FeGeSi (Fmmm)

The starting structure is that of FeGe2 (I4/mcm), with half of the Ge replaced by Si in one ordered arrangement.

Method
Structure relaxed by PBEsol in the program VASP. Also run on that structure: TPSS (VASP) and revPBE (GPAW). Relaxed separately: the machine-learned potential MACE-MPA-0.

Computing times, on virtual CPUs of a shared server
Method | k-points | One run
PBEsol (VASP) | 8×8×4 | not given
revPBE (GPAW) | 8×8×4 | 3.9 min on 6 CPUs
TPSS (VASP) | 8×8×4 | not given
MACE-MPA-0 | n/a | under 1 s on 1 CPU
One run is the wall time to compute the 12-atom cell from scratch, at fixed geometry with those k-points, plus any analysis of its bands, orbitals and charges, which differs between methods.

The density of states is a broadened average over interpolated bands, and can be 20% or more from the value at the Fermi level itself. Bulk FeGeSi was computed with one antiparallel order, which can lower its symmetry. At its relaxed geometry under PBEsol, the parallel order ends about 15 meV per magnetic atom higher, and no other order was tried.

Structure
Orthorhombic, Fmmm (No. 69), with a = 4.787 Å, b = 7.994 Å, c = 8.078 Å
Si 8i (0, 0, 0.344)
Fe 8f (1/4, 1/4, 1/4)
Ge 8h (0, 0.157, 0)

Stability
At 0 K, MACE-MPA-0 finds no imaginary vibration in a supercell of 48 atoms.

Properties
Property | Method and value
Formation energy (eV/atom) | PBEsol gives −0.264, MACE-MPA-0 gives −0.109
Volume per atom (Å³) | PBEsol gives 12.88, MACE-MPA-0 gives 13.40
Bulk modulus (GPa) | MACE-MPA-0 gives 107
Density of states within 0.4 eV of E_F (states/eV per atom) | PBEsol gives 0.46, TPSS gives 0.38, revPBE gives 0.42

It has no band gap in PBEsol, and the states at the Fermi level are mainly Fe d.